Orthorhombic ZrTi2Ta2N5 from first principles

ZrTi2Ta2N5 was modelled from ZrTi2V2N5 (Immm; itself made from TiN by substitution) by replacing V by Ta.

The geometry is from PBE (VASP, 520 eV cutoff) under symmetry constraints. Values from the machine-learned potential PET-OMat-S follow a separate relaxation.

Computing times, on virtual CPUs of a shared server
Method | k-points | One run
PBE (VASP) | 10×10×10 | 3.3 min on 6 CPUs
SCAN (VASP) | 10×10×10 | 6.3 min on 8 CPUs
PET-OMat-S | n/a | under 1 s on 1 CPU
One run is the wall time to compute the 10-atom cell from scratch, at fixed geometry with those k-points, plus any analysis of its bands, orbitals and charges, which differs between methods.

The density of states is a broadened average over interpolated bands, and can be 20% or more from the value at the Fermi level itself.

Property | Method and value
Formation energy (eV/atom) | PBE gives −1.394, PET-OMat-S gives −1.444
Volume per atom (Å³) | PBE gives 10.62, PET-OMat-S gives 10.62
Density of states within 0.4 eV of E_F (states/eV per atom) | PBE gives 0.45

It has no band gap in PBE, and the states at the Fermi level are mainly Ti d and Ta d.

At 0 K, PET-OMat-S finds it unstable, with imaginary vibration at the zone centre (down to 83i cm⁻¹).

data_ZrTi2Ta2N5
_symmetry_space_group_name_H-M 'Immm'
_symmetry_Int_Tables_number 71
_cell_length_a 3.104
_cell_length_b 4.398
_cell_length_c 15.556
_cell_angle_alpha 90
_cell_angle_beta 90
_cell_angle_gamma 90
loop_
_atom_site_label
_atom_site_fract_x
_atom_site_fract_y
_atom_site_fract_z
N1 0 0.5 0.1954
N2 0.5 0 0.1048
N3 0 0.5 0
Ti1 0 0 0.402
Ta1 0 0 0.2026
Zr1 0 0 0